Computed properties of PtNi3In4 (R3)

This crystal was derived from PtNi3Ga4 (R3) by replacing Ga by In.

Structure relaxed by PBE in the program VASP. Relaxed separately: the machine-learned potential MACE-MPA-0.

Computing times, on virtual CPUs of a shared server
Method | k-points | One run
PBE (VASP) | 8×8×8 | 3.2 min on 2 CPUs
MACE-MPA-0 | n/a | under 1 s on 1 CPU
One run is the wall time to compute the 8-atom cell from scratch, at fixed geometry with those k-points, plus any analysis of its bands, orbitals and charges, which differs between methods.

The density of states is a broadened average over interpolated bands, and can be 20% or more from the value at the Fermi level itself. The properties listed below are for a state with no moment on Ni.

The crystal is trigonal, R3 (No. 146, hexagonal axes), with a = 7.376 Å, c = 8.579 Å. Its sites are Ni 9b (0.6382, 0.0425, 0.215); In 3a (0, 0, 0.682), 9b (0.0312, 0.2641, 0.104); Pt 3a (0, 0, 0.361).

Formation energy (eV/atom): PBE gives −0.154, MACE-MPA-0 gives −0.148
Volume per atom (Å³): PBE gives 16.84, MACE-MPA-0 gives 16.73
Bulk modulus (GPa): MACE-MPA-0 gives 105
Density of states at E_F (states/eV per atom): PBE gives 0.42

It has no band gap in PBE, and the states at the Fermi level are mainly Ni d.

At 0 K, MACE-MPA-0 finds no imaginary vibration in a supercell of 64 atoms.